Relaxed structures: Pd2Co8Ni

In Pd2Co8Ni, a fraction x of the Pd atoms was replaced by Cu. Every composition used one cell of 11 atoms with 2 of these sites, and the atoms and the lattice relaxed.

CuPdCo8Ni (Cm), spin-polarized, relaxed in PBEsol:
{"group": "Cm", "cell": {"a": 12.724, "b": 3.537, "c": 5.518, "beta": 104.54}, "sites": [["Co", "2a", 0.0406, 0.5, 0.7271], ["Co", "2a", 0.086, 0, 0.4559], ["Co", "2a", 0.1323, 0.5, 0.1623], ["Co", "2a", 0.1783, 0, 0.9024], ["Co", "2a", 0.3217, 0.5, 0.0876], ["Co", "2a", 0.3657, 0, 0.8353], ["Co", "2a", 0.4157, 0.5, 0.5492], ["Co", "2a", 0.4617, 0, 0.2748], ["Cu", "2a", 0.2248, 0.5, 0.6427], ["Ni", "2a", 0.4998, 0.5, 0.999], ["Pd", "2a", 0.2733, 0, 0.3638]]}

CuPdCo8Ni (Cm), spin-polarized, relaxed in HSE06 (doubtful: it relaxed to a cell whose proportions differ from the given one's by over 8%):
{"group": "Cm", "cell": {"a": 13.426, "b": 3.809, "c": 5.372, "beta": 98.82}, "sites": [["Co", "2a", 0.0412, 0.5, 0.7346], ["Co", "2a", 0.0897, 0, 0.4578], ["Co", "2a", 0.136, 0.5, 0.1795], ["Co", "2a", 0.1803, 0, 0.9099], ["Co", "2a", 0.3194, 0.5, 0.0825], ["Co", "2a", 0.362, 0, 0.8218], ["Co", "2a", 0.4149, 0.5, 0.5427], ["Co", "2a", 0.4572, 0, 0.2584], ["Cu", "2a", 0.222, 0.5, 0.6438], ["Ni", "2a", 0.0014, 0, 0.0001], ["Pd", "2a", 0.2758, 0, 0.3688]]}

Cu2Co8Ni (C2/m), spin-polarized, relaxed in PBEsol:
{"group": "C2/m", "cell": {"a": 12.588, "b": 3.496, "c": 5.463, "beta": 104.75}, "sites": [["Co", "4i", 0.0406, 0.5, 0.7262], ["Co", "4i", 0.0877, 0, 0.4572], ["Co", "4i", 0.1353, 0.5, 0.1682], ["Co", "4i", 0.1805, 0, 0.9086], ["Cu", "4i", 0.2266, 0.5, 0.6355], ["Ni", "2a", 0, 0, 0]]}
